K2NaVO8 (I-42m)

This crystal was modelled from K3VO8 (I-42m) by replacing 33.3% of the K by Na in an ordered pattern.

How was it computed?
Structure relaxed by r2SCAN in our DFT code. Also run on that structure: the hybrid HSE06 (VASP). Relaxed separately: PBEsol (our DFT code).

Computing times, on virtual CPUs of a shared AMD EPYC server
Method | k-points | One run
r2SCAN (our DFT code) | 6×6×6 | 49 s on 1 CPU
PBEsol (our DFT code) | 6×6×6 | 29 s on 1 CPU
r2SCAN+D3(BJ) (our DFT code) | 6×6×6 | 65 s on 1 CPU
mTASK (VASP) | 6×6×6 | not given
HSE06 (VASP) | 3×3×3 | not given
DD-RSH-CAM (our DFT code) | 3×3×3 | 54 s on 1 CPU
One run is the wall time to compute the 12-atom cell from scratch, at fixed geometry with those k-points, plus any analysis of its bands, orbitals and charges, which differs between methods. One run of DD-RSH-CAM (our DFT code) leaves out the run for its permittivity.

Where are the atoms?
The crystal is tetragonal (I-42m). Its primitive cell in fractional coordinates:
a, b, c = 5.909, 5.909, 5.909 Å; α, β, γ = 112.01°, 112.01°, 104.51°
O 0.4373 0.4373 0.2648
O 0.5627 0.8275 0
O 0.1725 0.1725 0.7352
O 0.8275 0.5627 0
O 0.6887 0.6887 0.4177
O 0.3113 0.7289 0
O 0.2711 0.2711 0.5823
O 0.7289 0.3113 0
Na 0 0 0
K 0.75 0.25 0.5
K 0.25 0.75 0.5
V 0.5 0.5 0

Na has 8 O at 2.53 to 2.73 Å; V has 8 O at 1.88 to 1.96 Å.

What is known of its stability?
At 0 K, r2SCAN finds no imaginary vibration at the zone centre.

What does the calculation predict?
Property | r2SCAN | HSE06 | PBEsol
Band gap (eV) | 1.41 | 3.03 | 1.03
Formation energy (eV/atom) | −1.383 | n/a | −1.324
Volume per atom (Å³) | 13.16 | n/a | 13.18
Mean static permittivity | 16.5 | n/a | n/a
Bulk modulus (GPa) | n/a | n/a | 37
Harmonic-mean electron mass (m_e) | 4.454 | n/a | 3.817

In r2SCAN the gap is indirect; the valence edge is mainly O p; the conduction edge is mainly V d. The hybrid DD-RSH-CAM in our DFT code disagrees on the band gap, giving 6.11 eV. The machine-learned potential MACE-MPA-0 disagrees on the volume per atom, giving 14.79 Å³.